Crystal record: Fe2AsI (P4mm)

The starting structure is that of FeSe (P4/nmm), with Se replaced by equal parts of As and I in one ordered arrangement.

rev-vdW-DF2: plane-wave DFT (VASP), gave the structure
r2SCAN+rVV10: meta-GGA DFT (VASP), at the rev-vdW-DF2 geometry

Computing times, on virtual CPUs of a shared server
Method | k-points | One run
rev-vdW-DF2 (VASP) | 11×11×6 | 2.3 min on 2 CPUs
r2SCAN+rVV10 (VASP) | 11×11×6 | 9.1 min on 1 CPU
HSE03 (VASP) | 6×6×4 | 15 min on 16 CPUs
One run is the wall time to compute the 4-atom cell from scratch, at fixed geometry with those k-points, plus any analysis of its bands, orbitals and charges, which differs between methods.

The density of states is a broadened average over interpolated bands, and can be 20% or more from the value at the Fermi level itself. The formation energy's elemental references include the I2 molecule. Bulk Fe2AsI was computed with parallel spins. At its relaxed geometry under rev-vdW-DF2, the lower of two antiparallel starts ends about 30 meV per magnetic atom higher, and no other order was tried. The k-mesh alone can make changes of about 3% in the density of states, so its trend here is hardly resolved.

Property | Method and value
Formation energy (eV/atom) | rev-vdW-DF2 gives 0.018
Bulk modulus (GPa) | rev-vdW-DF2 gives 44
Density of states within 0.4 eV of E_F (states/eV per atom) | rev-vdW-DF2 gives 0.71, r2SCAN+rVV10 gives 0.57
Shear modulus (GPa) | rev-vdW-DF2 gives 26

At 0 K, rev-vdW-DF2 finds no imaginary vibration at the zone centre.

data_Fe2AsI
_symmetry_space_group_name_H-M 'P4mm'
_symmetry_Int_Tables_number 99
_cell_length_a 3.589
_cell_length_b 3.589
_cell_length_c 6.132
_cell_angle_alpha 90
_cell_angle_beta 90
_cell_angle_gamma 90
loop_
_atom_site_label
_atom_site_fract_x
_atom_site_fract_y
_atom_site_fract_z
Fe1 0 0.5 0.9854
As1 0 0 0.7221
I1 0.5 0.5 0.3071